Relaxed structures: BaLaZnNbO6

In BaLaZnNbO6, one O atom in 24 (site 3 of 6) was replaced by F or S. All runs used one cell of 40 atoms, in which the atoms and the lattice relaxed.

BaLaZnNbO6 (P1), relaxed in r2SCAN+D3(BJ):
40
Lattice="-0.0001 -6.5738 4.6413 5.7795 3.3119 4.6871 -8.5135 4.9134 -0.014" pbc="T T T"
Ba 0.002 0 0.009
O -4.296 2.185 0.257
Nb -5.654 3.27 1.169
O -3.994 -0.413 2.24
O -6.806 4.515 2.245
O -1.313 -1.012 2.268
La -8.501 1.696 2.265
La -2.799 1.711 2.283
O -4.125 3.916 2.273
O -6.044 1.769 2.449
O -0.342 1.784 2.468
Zn -5.656 -0.001 3.48
Zn 0.046 0.013 3.498
Zn -2.766 4.942 3.503
O -5.506 -1.933 4.41
O 0.195 -1.918 4.428
O -2.617 3.01 4.433
O 3.085 3.025 4.451
Ba -2.81 -1.646 4.655
Ba 2.892 -1.631 4.673
Ba 0.08 3.297 4.678
O -1.497 -4.074 4.849
O 1.405 -4.374 4.917
O -1.406 0.554 4.921
O 4.295 0.569 4.94
O -4.309 0.854 4.853
O 1.393 0.869 4.872
O -1.419 5.797 4.876
Nb 0.047 -3.289 5.828
Nb -2.765 1.639 5.833
Nb 2.937 1.654 5.851
O 1.576 -2.643 6.933
O -1.105 -2.044 6.905
La -5.611 0.065 6.929
La 0.091 0.08 6.947
O -1.236 2.285 6.937
O -3.916 2.884 6.909
O -3.154 0.138 7.114
O 2.547 0.153 7.132
Zn 2.936 -1.618 8.163

BaLaZnNbO6 (P1), relaxed in HISS:
40
Lattice="0.0009 -6.5806 4.6461 5.7531 3.298 4.6688 -8.4977 4.9242 -0.0078" pbc="T T T"
Ba 0.003 0 0.007
O -4.31 2.195 0.255
Nb -5.645 3.275 1.171
O -3.97 -0.419 2.244
O -6.781 4.512 2.246
O -1.307 -1.033 2.261
La -8.486 1.714 2.265
La -2.799 1.722 2.275
O -4.118 3.899 2.263
O -6.026 1.783 2.446
O -0.339 1.79 2.456
Zn -5.649 0.008 3.481
Zn 0.038 0.016 3.491
Zn -2.773 4.948 3.492
O -5.498 -1.944 4.434
O 0.189 -1.937 4.444
O -2.622 2.995 4.446
O 3.065 3.003 4.455
Ba -2.807 -1.649 4.654
Ba 2.88 -1.642 4.664
Ba 0.069 3.29 4.666
O 1.378 -4.378 4.911
O -1.501 -4.073 4.872
O -1.433 0.554 4.913
O 4.254 0.561 4.922
O -4.312 0.859 4.874
O 1.375 0.866 4.884
O -1.436 5.798 4.885
Nb 0.043 -3.298 5.827
Nb -2.768 1.634 5.828
Nb 2.919 1.642 5.838
O 1.57 -2.674 6.918
O -1.093 -2.061 6.902
La -5.609 0.073 6.923
La 0.078 0.08 6.932
O -1.241 2.258 6.92
O -3.904 2.871 6.903
O -3.149 0.141 7.104
O 2.538 0.149 7.114
Zn 2.915 -1.625 8.148

F substituting for O (site 3 of 6) in BaLaZnNbO6 (P1), 1 in 24, spin-polarized, relaxed in HSE06 (doubtful: the cells may differ in a second way, such as a distortion that only some of them made, so their differences needn't come from the stated change):
40
Lattice="0.0494 -6.669 4.7475 5.7693 3.2503 4.7001 -8.5576 5.0071 -0.0723" pbc="T T T"
Nb -5.648 3.298 1.195
O -1.303 -0.903 2.168
O -3.954 -0.431 2.248
O -6.153 1.716 2.304
O -4.054 3.616 2.323
O -6.789 4.498 2.341
La -2.676 1.55 2.491
O -0.107 1.826 2.491
Zn -2.814 5.076 3.405
Zn -5.686 0.004 3.46
Zn 0.074 -0.017 3.578
O 0.053 -2.021 4.442
O 2.968 2.886 4.381
O -1.635 0.74 4.593
F -2.515 3.279 4.598
O 1.258 5.584 4.635
Ba 2.867 -1.722 4.699
O -5.407 -1.787 4.801
Ba -2.753 -1.705 4.752
O -4.407 0.992 4.792
Ba 0.121 3.201 4.775
O -1.479 5.965 4.823
O 1.331 -4.404 4.888
O 4.279 0.49 4.932
O -1.567 -4.255 5.148
O 1.317 0.706 5.12
Nb 2.934 1.572 5.837
Nb 0.032 -3.354 5.914
Nb -2.798 1.541 5.958
La -5.738 0.053 6.75
O 1.608 -2.641 6.893
La 5.746 0.119 6.941
O -1.077 -2.108 7.006
O -3.306 -0.036 7.044
O -3.808 2.894 6.962
O -1.052 1.886 7.087
O 2.794 0.115 7.236
La 0.268 -0.065 7.282
Zn 2.988 -1.745 8.274
Ba -2.745 1.595 9.331

F substituting for O (site 3 of 6) in BaLaZnNbO6 (P1), 1 in 24, spin-polarized, relaxed in PBEsol:
40
Lattice="0.0235 -6.6341 4.6973 5.7654 3.2792 4.6838 -8.4877 4.9447 -0.0766" pbc="T T T"
Nb -5.613 3.262 1.148
O -1.278 -1 2.237
O -3.944 -0.421 2.228
La -2.773 1.646 2.213
O -6.768 4.504 2.242
La 0.011 -3.145 2.304
O -4.039 3.769 2.294
O -6.072 1.731 2.396
O -0.308 1.811 2.465
Zn -2.767 5.04 3.405
Zn -5.632 -0.009 3.453
Zn 0.046 0.011 3.514
O 3.089 2.962 4.412
F -2.537 3.054 4.353
O 0.171 -1.953 4.457
O -5.398 -1.932 4.542
Ba -8.441 -1.684 4.618
Ba -2.772 -1.68 4.664
Ba 2.876 -1.688 4.687
Ba 0.093 3.234 4.715
O -1.475 0.595 4.794
O -4.349 0.89 4.825
O -1.415 5.811 4.825
O 1.372 -4.424 4.937
O -1.51 -4.143 4.927
O 1.362 0.817 4.941
O 1.458 5.431 4.882
O 4.307 0.479 4.952
Nb 2.953 1.601 5.82
Nb 0.041 -3.318 5.876
Nb -2.765 1.524 5.895
O -3.797 2.929 6.836
La 2.831 -4.907 6.893
O 1.612 -2.699 6.943
O -1.085 -2.061 6.941
La 0.169 0.046 7.026
O -1.09 2.037 7.024
O -3.235 0.049 7.092
O 2.603 0.118 7.169
Zn 2.966 -1.687 8.17

F substituting for O (site 3 of 6) in BaLaZnNbO6 (P1), 1 in 24, spin-polarized, relaxed in r2SCAN (doubtful: the cells may differ in a second way, such as a distortion that only some of them made, so their differences needn't come from the stated change):
40
Lattice="0.0438 -6.6775 4.7427 5.7769 3.2611 4.6978 -8.5629 5.0087 -0.069" pbc="T T T"
Nb -5.652 3.299 1.194
O -1.303 -0.912 2.188
La -0.016 -3.148 2.258
O -3.969 -0.442 2.265
O -6.134 1.707 2.315
O -4.052 3.65 2.329
O -6.811 4.494 2.341
La -2.698 1.557 2.481
O -0.1 1.807 2.476
Zn -2.814 5.074 3.41
Zn -5.688 -0.006 3.463
Zn 0.07 -0.016 3.574
O 2.98 2.921 4.386
O 0.055 -1.991 4.453
O -1.626 0.749 4.59
F -2.54 3.288 4.598
O 1.285 5.597 4.638
Ba -2.765 -1.704 4.742
Ba 2.874 -1.718 4.706
O -5.433 -1.783 4.781
O -4.405 0.982 4.789
Ba 0.11 3.216 4.765
O -1.473 5.952 4.818
O 1.335 -4.395 4.857
O 4.293 0.506 4.912
O -1.572 -4.254 5.118
O 1.315 0.719 5.093
Nb 2.938 1.579 5.835
Nb 0.028 -3.36 5.908
Nb -2.802 1.543 5.958
La -5.743 0.044 6.769
O 1.609 -2.649 6.906
O -1.094 -2.126 7.021
O -3.293 -0.038 7.048
O -3.827 2.896 6.962
O -1.056 1.902 7.077
O 2.793 0.101 7.219
La 0.255 -0.067 7.26
Zn 2.988 -1.748 8.269
Ba -2.743 1.597 9.34

F substituting for O (site 3 of 6) in BaLaZnNbO6 (P1), 1 in 24, spin-polarized, relaxed in r2SCAN+D3(BJ) (doubtful: the cells may differ in a second way, such as a distortion that only some of them made, so their differences needn't come from the stated change):
40
Lattice="0.0421 -6.6532 4.7213 5.7605 3.2542 4.6817 -8.5348 4.9894 -0.0674" pbc="T T T"
Nb -5.632 3.287 1.189
O -1.3 -0.907 2.182
La -0.013 -3.14 2.257
O -3.962 -0.445 2.257
O -6.108 1.7 2.31
O -4.035 3.643 2.32
O -6.792 4.478 2.333
La -2.693 1.551 2.474
O -0.099 1.798 2.468
Zn -2.803 5.055 3.4
Zn -5.669 -0.009 3.452
Zn 0.07 -0.018 3.562
O 0.056 -1.973 4.438
O 2.976 2.922 4.369
O -1.611 0.742 4.579
F -2.532 3.272 4.575
O 1.288 5.581 4.621
Ba -2.759 -1.697 4.722
Ba 2.866 -1.71 4.69
Ba 0.111 3.21 4.746
O 1.33 -4.374 4.829
O -5.42 -1.773 4.756
O -4.386 0.978 4.765
O -1.466 5.929 4.801
O 4.284 0.506 4.891
O -1.57 -4.235 5.093
O 1.314 0.722 5.066
Nb 2.932 1.577 5.813
Nb 0.026 -3.346 5.884
Nb -2.792 1.54 5.936
La -5.726 0.043 6.75
O 1.605 -2.639 6.883
O -3.82 2.892 6.935
O -1.093 -2.116 6.996
O -3.284 -0.035 7.025
O -1.054 1.907 7.05
La 0.252 -0.061 7.224
O 2.785 0.101 7.19
Zn 2.981 -1.74 8.235
Ba -2.731 1.595 9.306

F substituting for O (site 3 of 6) in BaLaZnNbO6 (P1), 1 in 24, spin-polarized, relaxed in HISS (doubtful: the cells may differ in a second way, such as a distortion that only some of them made, so their differences needn't come from the stated change):
40
Lattice="0.043 -6.6464 4.7245 5.7529 3.2478 4.6816 -8.5251 4.9844 -0.0689" pbc="T T T"
Nb -5.629 3.282 1.192
La -0.027 -3.133 2.246
O -1.304 -0.905 2.164
O -3.943 -0.446 2.241
O -6.114 1.708 2.296
O -4.046 3.619 2.315
O -6.776 4.465 2.33
La -2.675 1.545 2.479
O -0.099 1.813 2.47
Zn -5.667 0.002 3.443
Zn -2.803 5.061 3.394
Zn 0.072 -0.017 3.567
O 0.05 -1.999 4.436
O 2.964 2.888 4.37
O -1.618 0.737 4.577
F -2.512 3.268 4.587
O 1.269 5.579 4.621
Ba -2.754 -1.695 4.729
Ba 2.858 -1.715 4.686
Ba 0.122 3.202 4.747
O -5.403 -1.784 4.778
O -4.382 0.982 4.762
O -1.459 5.939 4.799
O 1.324 -4.373 4.857
O 4.269 0.498 4.91
O -1.559 -4.232 5.111
O 1.32 0.713 5.085
Nb 2.926 1.571 5.814
Nb 0.026 -3.342 5.887
Nb -2.783 1.539 5.931
La -5.72 0.046 6.737
O 1.591 -2.629 6.873
O -3.812 2.874 6.939
O -1.084 -2.116 6.984
O -3.286 -0.034 7.022
O -1.048 1.906 7.052
La 0.261 -0.064 7.246
O 2.786 0.116 7.196
Zn 2.98 -1.734 8.238
Ba -2.732 1.593 9.3

S substituting for O (site 3 of 6) in BaLaZnNbO6 (P1), 1 in 24, relaxed in HSE06:
40
Lattice="0.007 -6.7289 4.7878 5.7644 3.2652 4.6672 -8.6722 5.079 0.0428" pbc="T T T"
Ba 0.057 0.015 0.128
O -4.357 2.376 0.336
Nb -5.755 3.388 1.249
La -2.763 1.397 2.004
O -4.52 4.605 2.125
O -1.556 -0.69 2.345
O -4.217 -0.552 2.291
O -7.097 4.599 2.268
La -5.812 6.644 2.348
O -0.234 1.906 2.471
O -5.953 1.97 2.57
Zn -2.818 5.166 3.498
Zn 0.034 -0.171 3.58
Zn -5.718 -0.07 3.664
S -2.889 3.038 4.214
O -5.784 -2.066 4.425
O 0.105 -2.139 4.356
O 2.925 2.967 4.505
Ba 0.067 3.25 4.747
Ba 2.849 -1.794 4.775
Ba -2.872 -1.719 4.771
O 1.383 0.679 4.942
O -1.498 -4.296 4.991
O -1.545 5.794 5.031
O 1.474 -4.421 5.115
O 4.301 0.572 5.102
O -4.401 0.608 5.213
O -1.44 0.546 5.302
Nb 2.891 1.511 5.909
Nb 0.003 -3.385 5.967
Nb -2.895 1.486 6.151
O -1.193 -2.084 6.869
O 1.398 -2.448 7.027
O -1.563 2.672 7.047
O -4.176 2.798 7.009
La -2.721 4.837 7.013
La 0.162 -0.113 7.114
O 2.626 0.109 7.256
O -3.126 0.209 7.517
Zn 2.96 -1.772 8.206

S substituting for O (site 3 of 6) in BaLaZnNbO6 (P1), 1 in 24, relaxed in PBEsol:
40
Lattice="0.0029 -6.6733 4.7271 5.7666 3.2854 4.6692 -8.6084 5.0187 0.024" pbc="T T T"
Ba 0.033 0.001 0.118
O -4.288 2.349 0.344
Nb -5.706 3.373 1.256
La -2.732 1.355 1.976
O -4.502 4.64 2.143
O 1.525 -0.488 2.217
O -1.555 -0.744 2.343
O -4.206 -0.569 2.266
La 2.698 1.611 2.322
O -0.223 1.833 2.436
O -5.861 1.939 2.593
Zn -0.023 -0.095 3.572
Zn -5.684 -0.031 3.616
Zn -2.87 5.162 3.567
S -2.845 3.027 4.131
O 0.152 -2.078 4.334
O -5.756 -2.045 4.371
O 2.979 3.006 4.513
Ba -2.87 -1.71 4.733
Ba 0.09 3.29 4.686
Ba 2.844 -1.725 4.772
O 1.422 0.753 4.829
O -1.491 -4.227 4.903
O 1.447 -4.422 4.963
O -1.387 0.557 5.12
O 4.344 0.58 5.1
O -1.471 5.737 5.051
O -4.374 0.603 5.218
Nb 0.009 -3.337 5.89
Nb 2.893 1.523 5.895
Nb -2.853 1.512 6.066
O -1.094 -2.04 6.832
O -1.436 2.663 6.919
O 1.523 -2.617 6.976
La 0.057 0.031 7.036
O -4.064 2.8 6.98
La -2.609 4.829 7.024
O 2.541 0.093 7.199
O -2.804 0.203 7.429
Zn 2.936 -1.718 8.165

S substituting for O (site 3 of 6) in BaLaZnNbO6 (P1), 1 in 24, relaxed in r2SCAN:
40
Lattice="0.0047 -6.7223 4.7695 5.8005 3.2963 4.6947 -8.6562 5.0486 0.0113" pbc="T T T"
Ba 0.043 0.014 0.122
O -4.327 2.375 0.286
Nb -5.745 3.379 1.237
La -2.796 1.382 1.996
O -4.51 4.613 2.125
O 1.556 -0.507 2.245
O -1.556 -0.709 2.339
O -4.226 -0.588 2.282
La 2.817 1.594 2.329
O -0.186 1.869 2.469
O -5.867 1.925 2.551
Zn -2.815 5.171 3.532
Zn -5.718 -0.061 3.634
Zn 0 -0.112 3.595
S -2.857 3.043 4.186
O -5.785 -2.062 4.396
O 0.115 -2.106 4.363
O 2.966 3.014 4.52
Ba 0.096 3.277 4.742
Ba 2.857 -1.763 4.782
Ba -2.865 -1.723 4.753
O 1.434 0.713 4.906
O -1.488 -4.284 4.965
O -1.483 5.778 5.039
O 1.483 -4.413 5.051
O 4.362 0.607 5.089
O -4.377 0.603 5.199
O -1.38 0.551 5.224
Nb 2.927 1.527 5.917
Nb 0.01 -3.373 5.956
Nb -2.858 1.495 6.117
O -1.162 -2.078 6.879
O 1.449 -2.489 7.026
O -1.5 2.678 7.012
O -4.127 2.787 7.009
La -2.682 4.849 7.043
La 0.156 -0.076 7.115
O 2.664 0.1 7.244
O -2.991 0.19 7.477
Zn 2.97 -1.753 8.224

S substituting for O (site 3 of 6) in BaLaZnNbO6 (P1), 1 in 24, relaxed in r2SCAN+D3(BJ):
40
Lattice="0.0033 -6.6974 4.7481 5.7828 3.2921 4.6833 -8.6147 5.024 0.0054" pbc="T T T"
Ba 0.043 0.017 0.121
O -4.296 2.364 0.272
Nb -5.715 3.363 1.23
La -2.786 1.377 1.99
O -4.477 4.592 2.124
O -7.067 4.505 2.245
O -1.544 -0.714 2.33
O -4.208 -0.597 2.268
La 2.808 1.594 2.331
O -5.824 1.903 2.537
O -0.19 1.855 2.464
Zn -2.794 5.146 3.505
Zn -5.692 -0.052 3.615
Zn -0.004 -0.099 3.584
S -2.837 3.029 4.17
O 0.114 -2.089 4.35
O -5.755 -2.049 4.38
O 2.968 3.013 4.502
Ba -2.851 -1.716 4.726
Ba 0.102 3.273 4.725
Ba 2.845 -1.75 4.765
O -1.479 -4.266 4.937
O 1.443 0.72 4.869
O 1.479 -4.392 5.03
O -1.454 5.753 5.007
O 4.363 0.607 5.075
O -1.361 0.547 5.202
O -4.354 0.6 5.17
Nb 0.008 -3.359 5.932
Nb 2.922 1.526 5.895
Nb -2.841 1.494 6.09
O -1.166 -2.07 6.856
O 1.442 -2.481 7.006
O -1.483 2.668 6.989
O -4.106 2.782 6.978
La -2.669 4.842 7.016
La 0.155 -0.071 7.096
O 2.657 0.098 7.213
O -2.979 0.192 7.448
Zn 2.956 -1.742 8.2

S substituting for O (site 3 of 6) in BaLaZnNbO6 (P1), 1 in 24, relaxed in HISS:
40
Lattice="0.0043 -6.7022 4.7634 5.7524 3.2659 4.6594 -8.6245 5.0461 0.0298" pbc="T T T"
Ba 0.047 0.017 0.123
O -4.324 2.373 0.306
Nb -5.725 3.373 1.236
La -2.769 1.392 1.994
O -4.497 4.577 2.121
O -1.552 -0.696 2.336
O -4.203 -0.582 2.278
O -7.068 4.535 2.251
La -5.794 6.622 2.34
O -5.884 1.938 2.539
O -0.207 1.887 2.453
Zn -2.791 5.149 3.487
Zn 0.026 -0.156 3.57
Zn -5.693 -0.071 3.638
S -2.859 3.029 4.197
O -5.756 -2.05 4.412
O 0.106 -2.111 4.355
O 2.93 2.976 4.504
Ba -2.858 -1.715 4.744
Ba 0.081 3.248 4.728
Ba 2.84 -1.778 4.755
O 1.409 0.693 4.9
O -1.483 -4.27 4.961
O -1.498 5.765 4.996
O 1.464 -4.391 5.068
O 4.309 0.59 5.085
O -4.369 0.608 5.184
O -1.415 0.544 5.267
Nb 0.003 -3.366 5.939
Nb 2.894 1.512 5.891
Nb -2.869 1.48 6.116
O -1.184 -2.085 6.848
O 1.403 -2.453 7.001
O -1.538 2.653 7.013
O -4.142 2.773 6.982
La -2.695 4.827 6.996
La 0.162 -0.104 7.094
O 2.636 0.105 7.216
O -3.08 0.201 7.469
Zn 2.951 -1.753 8.177
